Relaxed structures: Sc3InGaN5

In Sc3InGaN5, one In atom in 5 was replaced by Al, Ge or Cd. All runs used one cell of 50 atoms, in which the atoms and the lattice relaxed.

Sc3InGaN5 (Imm2), relaxed in r2SCAN0:
{"group": "Imm2", "cell": {"a": 3.147, "b": 4.496, "c": 15.695}, "sites": [["Ga", "2a", 0, 0, 0.0014], ["In", "2a", 0, 0, 0.8006], ["N", "2b", 0, 0.5, 0.1953], ["N", "2b", 0, 0.5, 0.41], ["N", "2b", 0, 0.5, 0.5969], ["N", "2b", 0, 0.5, 0.7997], ["N", "2b", 0, 0.5, 0.9993], ["Sc", "2a", 0, 0, 0.1974], ["Sc", "2a", 0, 0, 0.4028], ["Sc", "2a", 0, 0, 0.5966]]}

Al substituting for In in Sc3InGaN5 (Imm2), 1 in 5, relaxed in r2SCAN:
50
Lattice="-6.3124 4.5059 -0.001 -4.7359 -2.2534 -7.857 -4.7334 -2.2534 7.8555" pbc="T T T"
In -11.056 2.227 -4.754
N -7.889 -0.002 -4.735
Sc -9.48 -0.02 -3.167
N -6.325 -2.261 -3.087
Sc -12.622 0 -3.122
Sc -6.316 -0.002 -3.117
Sc -3.151 -0.005 -3.12
N -9.469 2.255 -3.095
N -6.304 2.257 -3.08
N -11.088 0.011 -1.577
N -7.882 -0.01 -1.575
N -4.717 -0.001 -1.562
Sc -4.728 2.242 -1.559
Sc -11.045 -2.242 -1.542
Sc -7.9 -2.229 -1.527
Sc -4.736 -2.245 -1.541
N -14.22 0.008 -1.528
N -1.579 -0.011 -1.504
Sc -7.897 2.209 -1.531
Ga -9.6 0.009 -0.162
N -6.317 -2.235 -0.011
N -9.457 -2.037 0.001
Ga -12.673 0.028 -0.026
Ga -6.286 -0.037 0.042
Ga -3.125 0.127 -0.035
N -9.452 2.049 0.007
N -6.298 2.243 -0.009
Ga -6.317 4.34 -0.023
N -4.646 -0.016 1.346
N -14.218 0.006 1.392
N -11.118 0.015 1.437
N -1.533 -0.011 1.388
Sc -11.027 -2.229 1.522
Sc -7.875 -2.178 1.535
Sc -4.723 -2.227 1.529
Sc -7.872 2.16 1.537
Sc -4.727 2.202 1.532
N -7.602 -0.002 1.676
N -9.462 -2.254 3.122
In -12.624 0.033 3.117
In -9.446 -0.001 3.096
In -3.191 -0.009 3.108
N -6.292 2.12 3.148
N -9.464 2.247 3.13
N -6.295 -2.118 3.164
Al -6.405 -0.016 3.277
Sc -4.75 -2.239 4.734
N -7.818 -0.001 4.718
N -4.841 -0.004 4.683
N -7.881 -0.01 7.837

Al substituting for In in Sc3InGaN5 (Imm2), 1 in 5, relaxed in PBEsol:
50
Lattice="-6.285 4.4865 -0.0015 -4.7161 -2.244 -7.8221 -4.7121 -2.2435 7.8195" pbc="T T T"
N -7.855 0 -4.714
In -11.01 2.211 -4.729
N -6.298 -2.253 -3.06
Sc -12.567 -0.001 -3.108
Sc -9.438 -0.019 -3.149
Sc -6.289 -0.002 -3.101
Sc -3.138 -0.006 -3.105
N -9.428 2.246 -3.068
N -6.277 2.248 -3.053
N -11.034 0.01 -1.579
N -7.852 -0.01 -1.574
N -4.699 0 -1.564
Sc -4.706 2.233 -1.554
Sc -10.998 -2.233 -1.535
Sc -7.865 -2.224 -1.524
Sc -4.716 -2.238 -1.534
N -14.156 0.007 -1.537
N -1.572 -0.011 -1.51
Sc -7.86 2.204 -1.527
Ga -9.539 0.008 -0.157
N -6.291 -2.229 -0.01
N -9.416 -2.045 0.002
Ga -12.611 0.021 -0.035
Ga -6.264 -0.031 0.028
Ga -3.116 0.112 -0.039
N -9.411 2.058 0.009
N -6.272 2.233 -0.008
Ga -6.288 4.339 -0.032
N -4.642 -0.015 1.346
N -14.156 0.005 1.38
N -11.063 0.015 1.423
N -1.532 -0.011 1.377
Sc -10.98 -2.221 1.52
Sc -7.843 -2.173 1.53
Sc -4.705 -2.218 1.525
Sc -7.84 2.155 1.53
Sc -4.707 2.195 1.526
N -7.584 -0.002 1.651
N -9.422 -2.249 3.108
N -6.267 -2.104 3.147
In -12.568 0.039 3.105
In -9.403 -0.003 3.083
In -3.179 -0.006 3.098
N -6.265 2.107 3.132
N -9.423 2.239 3.115
Al -6.366 -0.014 3.251
Sc -4.727 -2.23 4.714
N -7.783 -0.002 4.708
N -4.818 -0.004 4.677
N -7.847 -0.007 7.804

Ge substituting for In in Sc3InGaN5 (Imm2), 1 in 5, relaxed in r2SCAN:
50
Lattice="-6.3193 4.5226 0 -4.7336 -2.2531 -7.8576 -4.7336 -2.2531 7.8576" pbc="T T T"
N -7.892 0.013 -4.716
N -4.737 0 -4.716
In -11.06 2.256 -4.73
N -6.326 -2.245 -3.07
Sc -12.624 0.012 -3.113
Sc -9.486 0.01 -3.142
Sc -6.315 0.007 -3.113
N -9.474 2.268 -3.082
N -6.303 2.258 -3.07
Sc -11.048 -2.247 -1.528
Sc -7.904 -2.227 -1.522
Sc -4.736 -2.223 -1.523
N -14.208 0.015 -1.508
N -11.084 0.03 -1.529
N -7.904 0.01 -1.507
N -4.725 0.003 -1.507
N -1.546 -0.017 -1.529
Sc -7.894 2.236 -1.523
Sc -4.725 2.24 -1.522
Ga -9.592 -0.016 -0.123
Ga -3.038 0.029 -0.123
N -6.328 -2.246 0.004
N -9.466 -2.089 0.009
Ga -6.315 0.007 0.024
Ga -12.66 0.158 -0.028
N -3.163 2.103 0.009
N -9.474 2.268 0.024
N -6.301 2.259 0.004
Ga -6.289 4.378 -0.028
N -14.208 0.015 1.399
N -11.091 0.031 1.412
N -1.538 -0.018 1.412
Sc -11.048 -2.247 1.522
Sc -7.906 -2.209 1.539
Sc -4.734 -2.219 1.549
Sc -7.895 2.232 1.549
Sc -4.723 2.222 1.539
N -7.708 0.016 1.632
N -4.921 -0.003 1.632
In -12.623 0.026 3.127
In -9.456 0.012 3.119
Ge -6.315 0.007 3.132
In -3.173 0.001 3.119
N -9.474 2.268 3.147
N -6.315 -2.154 3.167
N -6.315 2.167 3.167
Sc -4.739 -2.252 4.744
Sc -7.877 -2.25 4.715
N -7.801 0.009 4.707
N -4.828 0.004 4.707

Ge substituting for In in Sc3InGaN5 (Imm2), 1 in 5, relaxed in PBEsol:
50
Lattice="-6.2917 4.501 0 -4.7128 -2.2421 -7.8201 -4.7128 -2.2421 7.8201" pbc="T T T"
N -7.856 0.017 -4.691
N -4.718 -0.003 -4.691
In -11.011 2.241 -4.702
Sc -12.569 0.012 -3.1
Sc -9.441 0.011 -3.119
Sc -6.287 0.007 -3.094
Sc -3.133 0.003 -3.119
N -9.433 2.257 -3.053
N -6.296 -2.236 -3.041
N -6.278 2.25 -3.041
Sc -11 -2.235 -1.518
Sc -7.865 -2.225 -1.516
Sc -4.716 -2.221 -1.514
N -14.146 0.015 -1.522
N -11.026 0.026 -1.531
N -7.871 0.007 -1.51
N -4.703 0.007 -1.51
N -1.548 -0.012 -1.531
Sc -7.858 2.235 -1.514
Sc -4.708 2.238 -1.516
Ga -9.519 -0.011 -0.111
Ga -3.055 0.025 -0.111
N -6.298 -2.239 0.004
N -9.423 -2.116 0.011
Ga -6.287 0.007 0.012
Ga -12.594 0.117 -0.036
N -3.151 2.129 0.011
N -9.433 2.257 0.025
N -6.276 2.252 0.004
Ga -6.272 4.398 -0.036
N -14.146 0.015 1.394
N -11.032 0.027 1.404
N -1.542 -0.014 1.404
Sc -11 -2.235 1.525
Sc -7.867 -2.209 1.532
Sc -4.714 -2.213 1.54
Sc -7.86 2.226 1.54
Sc -4.707 2.223 1.532
N -7.689 0.015 1.599
N -4.884 -0.001 1.599
N -6.287 -2.133 3.149
In -12.567 0.031 3.118
In -9.414 0.01 3.107
Ge -6.287 0.007 3.123
In -3.16 0.003 3.107
N -6.287 2.147 3.149
N -9.433 2.257 3.131
Sc -4.718 -2.24 4.72
N -7.767 0.01 4.693
N -4.807 0.004 4.693

Cd substituting for In in Sc3InGaN5 (Imm2), 1 in 5, relaxed in r2SCAN:
50
Lattice="-6.3299 4.5227 0 -4.7473 -2.2612 -7.9015 -4.7473 -2.2612 7.9015" pbc="T T T"
In -4.746 -2.252 -4.747
N -11.08 0.048 -4.743
N -7.916 -0.005 -4.742
In -7.913 2.252 -4.747
N -6.328 -2.258 -3.075
Sc -12.655 -0.014 -3.117
Sc -9.498 -0.017 -3.12
Sc -6.33 0 -3.113
Sc -3.162 0.017 -3.12
N -9.495 2.261 -3.07
N -6.331 2.258 -3.075
N -9.458 -2.264 -3.022
N -7.914 0.004 -1.56
N -4.746 -0.004 -1.56
Sc -11.077 -2.261 -1.534
Sc -7.907 -2.26 -1.516
Sc -4.75 -2.255 -1.531
N -14.242 0 -1.533
N -11.072 0.001 -1.536
N -1.588 -0.001 -1.536
Sc -7.91 2.256 -1.531
Sc -4.753 2.26 -1.516
Ga -9.488 -4.459 -0.019
N -9.498 -2.314 0.017
N -12.657 -2.208 0.017
N -6.324 -2.215 0.019
Ga -12.666 -0.063 -0.019
Ga -9.504 0.05 -0.031
Ga -6.33 0 -0.021
Ga -3.155 -0.05 -0.031
N -6.335 2.215 0.019
N -9.495 2.261 0.002
N -14.242 0 1.408
N -11.078 0.002 1.411
N -7.986 -0.001 1.359
N -4.674 0.001 1.359
N -1.582 -0.002 1.411
Sc -11.077 -2.261 1.532
Sc -7.901 -2.239 1.545
Sc -4.761 -2.246 1.546
Sc -7.899 2.247 1.546
Sc -4.758 2.239 1.545
N -9.491 -2.256 3.16
N -6.327 -2.309 3.158
In -9.478 0.003 3.157
Cd -6.33 0 3.162
In -3.181 -0.003 3.157
N -9.495 2.261 3.168
Sc -4.752 -2.247 4.785
N -7.949 0.003 4.88

Cd substituting for In in Sc3InGaN5 (Imm2), 1 in 5, relaxed in PBEsol:
50
Lattice="-6.3047 4.5012 0 -4.7285 -2.2505 -7.8621 -4.7285 -2.2505 7.8621" pbc="T T T"
In -4.728 -2.242 -4.72
N -11.035 0.043 -4.72
N -7.886 -0.006 -4.718
In -7.881 2.242 -4.72
Sc -12.603 -0.015 -3.1
Sc -9.46 -0.018 -3.104
Sc -6.305 0 -3.095
Sc -3.149 0.019 -3.104
N -9.422 -2.253 -2.996
N -6.303 -2.247 -3.047
N -6.306 2.247 -3.047
N -9.457 2.251 -3.042
N -7.879 0.003 -1.562
N -4.73 -0.003 -1.562
Sc -11.033 -2.251 -1.525
Sc -7.875 -2.252 -1.509
Sc -4.727 -2.245 -1.522
N -14.186 0 -1.541
N -11.029 -0.001 -1.544
N -1.58 0.001 -1.544
Sc -7.882 2.245 -1.522
Sc -4.734 2.252 -1.509
Ga -9.452 -4.463 -0.026
N -9.459 -2.289 0.019
N -12.607 -2.212 0.019
N -6.298 -2.228 0.021
Ga -12.615 -0.038 -0.026
Ga -9.466 0.03 -0.039
Ga -6.305 0 -0.024
Ga -3.144 -0.03 -0.039
N -6.311 2.228 0.021
N -9.457 2.251 0.005
N -7.943 -0.001 1.346
N -4.666 0.001 1.346
N -14.186 0 1.396
N -11.032 0.001 1.403
N -1.578 0 1.403
Sc -11.033 -2.251 1.528
Sc -7.869 -2.229 1.544
Sc -4.739 -2.234 1.542
Sc -7.87 2.234 1.542
Sc -4.74 2.229 1.544
N -6.303 -2.294 3.142
N -9.452 -2.245 3.144
In -9.44 0.003 3.144
In -3.169 -0.003 3.144
N -9.457 2.251 3.15
Cd -6.305 0 3.155
Sc -4.734 -2.236 4.762
N -7.915 0.002 4.866
